Ti2MoSiGe5 (C2)

Ti2MoSiGe5 was built from Ti2TaGe6 (C222) by replacing 16.7% of the Ge by Si in an ordered pattern, then replacing Ta by Mo.

Structure relaxed by r2SCAN in our DFT code. Also run on that structure: RPA@r2SCAN (VASP). Relaxed separately: the hybrid HSE06 (our DFT code) and PBEsol (our DFT code).

Computing times, on virtual CPUs of a shared AMD EPYC server
Method | k-points | One run
r2SCAN (our DFT code) | 8×8×5 | 2.3 min on 1 CPU
r2SCAN (VASP) | 8×8×5 | not given
PBEsol (our DFT code) | 8×8×5 | 89 s on 1 CPU
SCAN+rVV10 (VASP) | 8×8×5 | not given
r2SCAN+SOC (our DFT code) | 8×8×5 | 3.3 min on 2 CPUs
HSE06 (our DFT code) | 8×8×5 | 83 s on 8 CPUs
RPA@r2SCAN (VASP) | n/a | not given
One run is the wall time to compute the 9-atom cell from scratch, at fixed geometry with those k-points, plus any analysis of its bands, orbitals and charges, which differs between methods. The RPA's time for a cell covers about twenty starts of its program, on the primitive cell and several k-meshes, which count as one run.

The RPA's numerical error is about 5 meV per atom in a crystal with a clear gap and 15 in one without, or at times three times that, so it doesn't resolve smaller differences. HSE06 tends to make a metal's bands too wide and its moments too large, so a GGA is often nearer to measurement. The density of states is a broadened average over interpolated bands, and can be 20% or more from the value at the Fermi level itself.

Monoclinic, C2 (No. 5), with a = 4.855 Å, b = 8.423 Å, c = 6.681 Å, β = 90.0°
Ti 4c (0.248, 0.250, 0.668)
Si 2a (0, 0.332, 0)
Ge 2a (0, 0.669, 0), 4c (0.239, 0.416, 0.328), 4c (0.257, 0.082, 0.333)
Mo 2a (0, 0.001, 0)

Formation energy (eV/atom): r2SCAN gives −0.324, HSE06 gives −0.373, PBEsol gives −0.463, RPA@r2SCAN gives −0.323
Volume per atom (Å³): r2SCAN gives 15.18, HSE06 gives 15.00, PBEsol gives 14.92
Density of states at E_F (states/eV per atom): r2SCAN gives 0.30, HSE06 gives 0.23, PBEsol gives 0.32

It has no band gap in r2SCAN, and the states at the Fermi level are mainly Ti d and Mo d. It has none in HSE06 either.

At 0 K, the machine-learned potential PET-OMAD-S finds no imaginary vibration in a supercell of 72 atoms.